Relaxed structures: PbSn3O4

In a sheet of PbSn3O4, every Pb atom was replaced by Ca, Ge or Ba. Each began in the structure of PbSn3O4, and the atoms and the in-plane lattice relaxed within its symmetry.

A sheet of PbSn3O4, relaxed in PBE (Quantum ESPRESSO):
8
Lattice="7.3597 0 0 0 4.1029 0 0 0 15.4069" pbc="T T F"
Pb 3.68 0 6.526
Sn 0 0 6.634
O 0 2.051 7.644
O 3.68 2.051 7.697
O 1.778 0 7.897
O 5.582 0 7.897
Sn 1.827 2.051 8.938
Sn 5.533 2.051 8.938

A sheet of CaSn3O4, relaxed in PBE (Quantum ESPRESSO):
8
Lattice="7.2676 0 0 0 4.2802 0 0 0 15.3837" pbc="T T F"
Sn 0 0 6.592
Ca 3.634 0 6.843
O 0 2.14 7.463
O 3.634 2.14 7.531
O 1.668 0 7.899
O 5.599 0 7.899
Sn 1.775 2.14 8.813
Sn 5.492 2.14 8.813

A sheet of GeSn3O4, relaxed in PBE (Quantum ESPRESSO):
8
Lattice="6.9137 0 0 0 4.1371 0 0 0 15.3114" pbc="T T F"
Sn 0 0 6.491
Ge 3.457 0 6.676
O 0 2.069 7.521
O 3.457 2.069 7.479
O 1.81 0 7.842
O 5.104 0 7.842
Sn 1.757 2.069 8.852
Sn 5.157 2.069 8.852

A sheet of BaSn3O4, relaxed in PBE (Quantum ESPRESSO):
8
Lattice="7.3378 0 0 0 4.3386 0 0 0 15.4774" pbc="T T F"
Ba 3.669 0 6.441
Sn 0 0 6.739
O 0 2.169 7.548
O 3.669 2.169 7.676
O 1.663 0 8.009
O 5.675 0 8.009
Sn 1.802 2.169 8.91
Sn 5.536 2.169 8.91

A sheet of CaSn3O4, held on the lattice of PbSn3O4, relaxed in PBE (Quantum ESPRESSO):
8
Lattice="7.3603 0 0 0 4.1019 0 0 0 15.4069" pbc="T T F"
Sn 0 0 6.592
Ca 3.68 0 6.849
O 0 2.051 7.53
O 3.68 2.051 7.669
O 1.697 0 7.88
O 5.663 0 7.88
Sn 1.789 2.051 8.886
Sn 5.571 2.051 8.886
